Mn2Pb2SnO8 (C2)

The starting structure is that of Pb3V2O8 (C2), with V replaced by Mn, and the Pb on one of its sites replaced by Sn.

VASP relaxed the atoms and the lattice in PBE+U, with PBE PAW potentials (O, Mn_pv, Sn_d, Pb_d), a 520 eV cutoff, Gaussian smearing of 0.05 eV, U = 3.9 eV on Mn d and 5×5×3 k-points along the computed cell's own vectors. r2SCAN was run once at that geometry, with no U, from the same starting spins. The spins are collinear and spin–orbit coupling is left out, so no moment has an orbital part. An atom's moment is the part within a sphere round it, so the atoms' moments needn't add up to the cell's. In a test, such moments on V to Ni lay typically 0.2 to 0.4 μB from measured ordered moments. In a test, a search of spin orders like the one below ended with antiparallel spins for three in four known antiferromagnets, and with parallel ones for seven in eight ferromagnets.

Computing times, on virtual CPUs of a shared Intel Xeon server
Method | k-points | Work | Runs | Total CPU time
PBE+U (VASP) | 5×5×3 | 1 cell of 13 atoms, relaxed | 10 | 2.9 h
r2SCAN (VASP) | 5×5×3 | 1 cell of 13 atoms, fixed geometry | 1 | 23 min
A total includes any relaxation, mostly from another method's geometry, and further runs for band edges, spin states, other properties or references, whose cells and meshes can differ.

The PBE+U formation energy is against the pure elements, each relaxed by the same method but with no U on Mn. It includes the fitted corrections of Wang et al. (2021) that the Materials Project uses: −0.687 eV for each O and −1.668 eV for each Mn. In a test on known compounds, such values lay typically 0.05 eV per atom from measured enthalpies, and over 0.18 in one case of ten. It doesn't show whether the crystal is stable against other compounds.

The crystal is monoclinic, C2 (No. 5), with a = 9.322 Å, b = 6.452 Å, c = 7.563 Å, β = 108.3°. These and the sites are of the conventional cell, and the computed one has 13 atoms.

Element | Site | Position | Spin moment in PBE+U (μB) | Spin moment in r2SCAN (μB)
O | 4c | 0.2398, 0.4396, 0.0100 | −0.05 | 0.01
O | 4c | 0.2879, 0.0686, 0.3456 | −0.05 | 0.01
O | 4c | 0.0220, 0.6927, 0.2053 | −0.02 | 0.03
O | 4c | 0.0092, 0.2928, 0.2855 | −0.04 | 0.02
Mn | 4c | 0.1112, 0.4947, 0.7974 | 2.08 | 1.80
Sn | 2a | 0, 0.9422, 0 | −0.02 | 0.00
Pb | 4c | 0.2454, 0.4522, 0.3405 | 0.02 | 0.03

Property | Method and value
Net spin moment of the 13-atom cell | PBE+U gives 4.00 μB, r2SCAN gives 3.99 μB
Formation energy | PBE+U gives −1.481 eV/atom
Volume | PBE+U gives 16.61 Å³ per atom

In PBE+U the state given has parallel spins, and a gap at the computed k-points. Its spins started with sizes of 5 μB on Mn. The crystal was first relaxed from a start with parallel spins, and two other patterns of signs were then tried at that geometry. The first state is the one given. The nearest other had antiparallel spins that cancel, and lay 6 meV per atom of Mn above it. So small a difference leaves the true order open. The relaxation kept the symmetry of the atoms and their starting spins. Any distortions of under 0.02 Å were then averaged out.